Crystal record: Rh5GaAs (P4/mmm)

Rh5GaAs was derived from Pt5GaAs (P4/mmm) by replacing Pt by Rh.

r2SCAN: meta-GGA DFT (VASP), gave the structure
HSE06: hybrid DFT (VASP), at the r2SCAN geometry
PBEsol: plane-wave DFT (GPAW), relaxed for itself
AM05+SOC: plane-wave DFT (VASP), at the r2SCAN geometry

Computing times, on virtual CPUs of a shared Intel Xeon server
Method | k-points | One run
r2SCAN (VASP) | 10×10×6 | not given
PBEsol (GPAW) | 10×10×6 | 72 s on 6 CPUs
AM05+SOC (VASP) | 10×10×6 | not given
HSE06 (VASP) | 8×8×6 | not given
One run is the wall time to compute the 7-atom cell from scratch, at fixed geometry with those k-points, plus any analysis of its bands, orbitals and charges, which differs between methods. HSE06 (VASP) takes its exact exchange from every second k-point along each axis.

Optical values are for the mean permittivity over polarisations, from direct transitions, broadened by 0.1 eV or more, and lack excitons, local fields and phonons. They have a k-mesh of their own (16×16×10), which can leave them a few per cent off. Free electrons have Gaussian fillings of 0.2 eV here, and an assumed damping of 0.1 eV. In tests on known metals, the reflectance of orange or red light was typically 5 points off, but up to 30 in coloured ones such as copper and gold. In tests on known crystals, the index and extinction at 193 nm were typically 0.1 off, and at times 0.6. HSE06 tends to make a metal's bands too wide and its moments too large, so a GGA is often nearer to measurement. The density of states is a broadened average over interpolated bands, and can be 20% or more from the value at the Fermi level itself.

The crystal is tetragonal (P4/mmm). Its primitive cell in extended XYZ format, in Å:
7
Lattice="4.0087 0 0 0 0 -4.0087 0 6.3612 0" pbc="T T T"
Ga 2.004 0 -2.004
As 0 3.181 0
Rh 0 0 0
Rh 0 1.753 -2.004
Rh 0 4.608 -2.004
Rh 2.004 1.753 0
Rh 2.004 4.608 0

Formation energy (eV/atom): r2SCAN gives −0.312, PBEsol gives −0.261
Volume per atom (Å³): r2SCAN gives 14.60, PBEsol gives 14.52
Reflectance at 589 nm (%): r2SCAN gives 63.4, PBEsol gives 63.9
Refractive index at 589 nm: r2SCAN gives 3.20, PBEsol gives 2.74
Extinction coefficient at 193 nm: r2SCAN gives 1.60, PBEsol gives 1.69
Density of states at E_F (states/eV per atom): r2SCAN gives 0.74, HSE06 gives 0.41, PBEsol gives 0.85, AM05+SOC gives 0.86

It has no band gap in r2SCAN, and the states at the Fermi level are mainly Rh d. It has none in HSE06 either.

At 0 K, the machine-learned potential PET-OMat-S finds no imaginary vibration in a supercell of 56 atoms.